Tetragonal Ba4LaNd3N4 from first principles

This crystal was built from BaLaO (P4/nmm) by replacing O by N, then replacing 75% of the La by Nd in an ordered pattern.

We optimised the atoms and lattice with plane-wave PBEsol, keeping the symmetry. We then ran the hybrid HSE06 on the result. For comparison we relaxed it with the machine-learned potential MACE-MPA-0.

Computing times, on virtual CPUs of a shared Intel Xeon server
Method | k-points | One run
PBEsol | 6×6×6 | 2.2 min on 8 CPUs
HSE06 | 6×6×6 | 29 min on 16 CPUs
HSE12 | 6×6×6 | 22 min on 16 CPUs
MACE-MPA-0 | n/a | under 1 s on 1 CPU
One run is the wall time to compute the 12-atom cell from scratch, at fixed geometry with those k-points, plus any analysis of its bands, orbitals and charges, which differs between methods.

A machine-learned potential finds that this structure, once disturbed, distorts and gains at least 46 meV per atom. PBEsol: Without U the 4f levels lie too near the Fermi level. HSE06: An open 4f shell can settle in one of several states, which need not be the lowest. HSE06 tends to make a metal's bands too wide and its moments too large, so a GGA is often nearer to measurement. The density of states is a broadened average over interpolated bands, and can be 20% or more from the value at the Fermi level itself. Bulk Ba4LaNd3N4 was computed with parallel spins. At its relaxed geometry under PBEsol, the lower of two antiparallel starts ends about 60 meV per magnetic atom higher, and no other order was tried.

{"space_group": "I4mm (No. 107)", "abc_angstrom": [6.244, 6.244, 17.581], "angles": [90, 90, 90], "sites": [["N", "8c", 0.247, 0.247, 0.2454], ["Ba", "4b", 0, 0.5, 0.4211], ["Ba", "2a", 0, 0, 0.5893], ["Ba", "2a", 0, 0, 0.0911], ["Nd", "4b", 0, 0.5, 0.2013], ["Nd", "2a", 0, 0, 0.294], ["La", "2a", 0, 0, 0.7991]]}

At 0 K, MACE-MPA-0 finds it unstable, with imaginary vibration at the zone centre (down to 28i cm⁻¹).

Formation energy (eV/atom): PBEsol gives −0.800, MACE-MPA-0 gives −0.703
Spin moment per atom (μB): PBEsol gives 0.77, HSE06 gives 0.76
Volume per atom (Å³): PBEsol gives 28.56, MACE-MPA-0 gives 34.01
Density of states within 0.4 eV of E_F (states/eV per atom): PBEsol gives 1.85, HSE06 gives 0.54

It has no band gap in PBEsol. It has none in HSE06 or HSE12 either.